Computed properties of MoWPt4Co2 (C2/m)

MoWPt4Co2 was built from MoRh2Co (Cmcm) by replacing Rh by Pt, then making a 2 + 2 superlattice of Mo and W (001) planes ({0001} on the underlying hexagonal axes).

The geometry is from PBEsol (VASP, 450 eV cutoff) under symmetry constraints. Single-point runs followed with r2SCAN (VASP). Values from the machine-learned potential SevenNet-l3i5 follow a separate relaxation.

Computing times, on virtual CPUs of a shared Intel Xeon server
Method | k-points | One run
PBEsol (VASP) | 7×7×4 | not given
r2SCAN (VASP) | 7×7×4 | not given
SevenNet-l3i5 | n/a | 1 s on 1 CPU
PBEsol+DMFT (w2dynamics) | 8×8×4 | 26 min on 16 CPUs
One run is the wall time to compute the 16-atom cell from scratch, at fixed geometry with those k-points, plus any analysis of its bands, orbitals and charges, which differs between methods. DMFT's k-points and times are for primitive cells, which can have fewer atoms, and one run covers its bands and all the iterations of its loop.

Bulk MoWPt4Co2 (2 + 2 superlattice) was computed with parallel spins. At its relaxed geometry under PBEsol, one antiparallel start ends within 15 meV per magnetic atom, so the true order is left open.

Method | Formation energy (eV/atom) | Spin moment per atom (μB) | Volume per atom (Å³) | Bulk modulus (GPa)
PBEsol | −0.210 | 0.14 | 13.82 | n/a
SevenNet-l3i5 | −0.260 | n/a | 14.36 | 244
r2SCAN | n/a | 0.43 | n/a | n/a

It has no band gap in PBEsol, and the states at the Fermi level are mainly Co d and Pt d. Dynamical mean-field theory (PBEsol+DMFT in w2dynamics; U = 7.3 eV and J = 0.88 eV on Co d; U = 3.2 eV and J = 0.53 eV on Mo d) describes the paramagnet at 600 K. Such results depend on U and J. The paramagnet is a Fermi liquid. It has a mass enhancement of 1.4 and no large unscreened d moment.

At 0 K, SevenNet-l3i5 finds no imaginary vibration in a supercell of 64 atoms.

The crystal is monoclinic (C2/m). Its primitive cell in POSCAR format:
MoWPt4Co2
1.0
5.337 0 0
-2.6685 4.7286 0.0002
0 0.0004 8.7601
Co W Mo Pt
4 2 2 8
Direct
0.6736 0.3471 0.1258
0.6713 0.3426 0.6242
0.3264 0.6529 0.3742
0.3287 0.6574 0.8758
0.1731 0.3462 0.1243
0.8269 0.6538 0.3757
0.1724 0.3448 0.6256
0.8276 0.6552 0.8744
0.6626 0.8257 0.1254
0.6615 0.8248 0.6246
0.3374 0.1743 0.3746
0.3385 0.1752 0.8754
0.8369 0.1743 0.3746
0.8367 0.1752 0.8754
0.1631 0.8257 0.1254
0.1633 0.8248 0.6246